Relaxed structures: SiO2

In SiO2, every Si atom was replaced by Ge or Sn. Each began in the structure of SiO2, and the atoms and the lattice relaxed within its symmetry.

SnO2 (P63/mmc), unstable to distortion according to a learned potential, relaxed in PBE (Quantum ESPRESSO):
{"group": "P6_3/mmc", "cell": {"a": 6.303, "c": 10.29}, "sites": [["O", "2c", "1/3", "2/3", 0.25], ["O", "6g", 0, 0.5, 0], ["Sn", "4f", "1/3", "2/3", 0.0625]]}
